Relaxed structures: TbCuSi

One point defect at a time was put into TbCuSi: Si vacancy; Cu vacancy; N interstitial. The perfect cell has 24 atoms. Its lattice was held, and the atoms relaxed.

TbCuSi (P63/mmc), spin-polarized, relaxed in PBEsol:
{"group": "P6_3/mmc", "cell": {"a": 4.096, "c": 7.434}, "sites": [["Cu", "2d", "1/3", "2/3", 0.75], ["Si", "2c", "1/3", "2/3", 0.25], ["Tb", "2a", 0, 0, 0]]}

TbCuSi (P63/mmc), spin-polarized, relaxed in r2SCAN:
{"group": "P6_3/mmc", "cell": {"a": 4.111, "c": 7.647}, "sites": [["Cu", "2c", "1/3", "2/3", 0.25], ["Si", "2d", "1/3", "2/3", 0.75], ["Tb", "2a", 0, 0, 0]]}

A neutral Cu vacancy in TbCuSi (P63/mmc), 24-atom cell, spin-polarized, relaxed in PBEsol:
{"group": "P-6m2", "cell": {"a": 8.192, "c": 7.434}, "sites": [["Cu", "1e", "2/3", "1/3", 0], ["Cu", "3j", 0.1665, 0.3329, 0], ["Cu", "3k", 0.0001, 0.5001, 0.5], ["Si", "1a", 0, 0, 0], ["Si", "1f", "2/3", "1/3", 0.5], ["Si", "3j", 0.501, 0.002, 0], ["Si", "3k", 0.1674, 0.3348, 0.5], ["Tb", "2h", "1/3", "2/3", 0.2495], ["Tb", "6n", 0.3281, 0.1641, 0.2535]]}
